Relaxed structures: Hg2AsI

One point defect at a time was put into Hg2AsI: I vacancy; Hg-on-I antisite. The perfect cell has 28 atoms. Its lattice was held, and the atoms relaxed.

Hg2AsI (R3m), relaxed in PBE (VASP):
{"group": "R3m", "cell": {"a": 4.602, "c": 23.906}, "sites": [["As", "3a", 0, 0, 0.8682], ["Hg", "3a", 0, 0, 0.5295], ["Hg", "3a", 0, 0, 0.9757], ["I", "3a", 0, 0, 0.3766]]}

A neutral I vacancy in Hg2AsI (R3m), 28-atom cell, relaxed in PBE (VASP):
{"group": "R3", "cell": {"a": 12.175, "c": 23.906}, "sites": [["As", "3a", 0, 0, 0.7226], ["As", "9b", 0.046, 0.8088, 0.393], ["As", "9b", 0.1421, 0.4277, 0.7238], ["Hg", "3a", 0, 0, 0.3905], ["Hg", "3a", 0, 0, 0.8308], ["Hg", "9b", 0.0408, 0.8014, 0.5008], ["Hg", "9b", 0.0473, 0.8103, 0.0549], ["Hg", "9b", 0.1085, 0.3868, 0.8292], ["Hg", "9b", 0.1456, 0.4276, 0.3829], ["I", "9b", 0.05, 0.8121, 0.9029], ["I", "9b", 0.1418, 0.4252, 0.2367]]}

A neutral Hg-on-I antisite in Hg2AsI (R3m), 28-atom cell, relaxed in PBE (VASP):
{"group": "R3", "cell": {"a": 12.175, "c": 23.906}, "sites": [["As", "3a", 0, 0, 0.7254], ["As", "9b", 0.0449, 0.8078, 0.3925], ["As", "9b", 0.1408, 0.4267, 0.7252], ["Hg", "3a", 0, 0, 0.2144], ["Hg", "3a", 0, 0, 0.3885], ["Hg", "3a", 0, 0, 0.8335], ["Hg", "9b", 0.0381, 0.8042, 0.5003], ["Hg", "9b", 0.0463, 0.8113, 0.054], ["Hg", "9b", 0.124, 0.4054, 0.8323], ["Hg", "9b", 0.1464, 0.4276, 0.3862], ["I", "9b", 0.0483, 0.8084, 0.9024], ["I", "9b", 0.14, 0.4286, 0.2366]]}
